Computed properties of Hf7Ir (I4/mmm)

This crystal was modelled from V7Ir (I4/mmm) by replacing V by Hf.

We optimised the atoms and lattice with plane-wave r2SCAN, keeping the symmetry. For comparison we relaxed it with the hybrid HSE06, PBEsol and the machine-learned potential PET-OMat-S.

Computing times, on virtual CPUs of a shared Intel Xeon server
Method | k-points | One run
r2SCAN | 8×8×8 | 2.3 min on 1 CPU
PBEsol | 8×8×8 | 2.4 min on 1 CPU
r2SCAN (second run) | 8×8×8 | 2.3 min on 1 CPU
HSE06 | 7×7×7 | 94 s on 12 CPUs
PET-OMat-S | n/a | under 1 s on 1 CPU
One run is the wall time to compute the 8-atom cell from scratch, at fixed geometry with those k-points, plus any analysis of its bands, orbitals and charges, which differs between methods.

A machine-learned potential finds that this structure, once disturbed, distorts and gains at least 10 meV per atom. HSE06 tends to make a metal's bands too wide and its moments too large, so a GGA is often nearer to measurement. The density of states is a broadened average over interpolated bands, and can be 20% or more from the value at the Fermi level itself.

Property | r2SCAN | HSE06 | PBEsol | PET-OMat-S
Formation energy (eV/atom) | −0.125 | −0.086 | −0.130 | −0.142
Volume per atom (Å³) | 20.56 | 20.85 | 19.97 | 20.74
Bulk modulus (GPa) | n/a | n/a | 128 | 119
Density of states at E_F (states/eV per atom) | 1.15 | 1.00 | 1.23 | n/a
Shear modulus (GPa) | n/a | n/a | 47 | 27
Debye temperature from elasticity (K) | n/a | n/a | 217 | 166
Highest phonon at Γ (cm⁻¹) | 168 | n/a | 168 | 152

It has no band gap in r2SCAN, and the states at the Fermi level are mainly Hf d. It has none in HSE06 either.

At 0 K, r2SCAN finds no imaginary vibration at the zone centre, though PET-OMat-S finds it unstable, with imaginary vibration in a supercell of 64 atoms (down to 67i cm⁻¹).

The crystal is tetragonal (I4/mmm). Its primitive cell in extended XYZ format, in Å:
8
Lattice="0 -4.8488 0 -4.8488 0 0 2.4244 -2.4244 -6.9959" pbc="T T T"
Hf 0 0 0
Hf -2.424 -2.424 -3.605
Hf 0 -4.849 -3.391
Hf -2.424 -4.849 -5.423
Hf 0 -2.424 -1.573
Hf 0 -2.424 -5.423
Hf -2.424 -4.849 -1.573
Ir -2.424 -2.424 0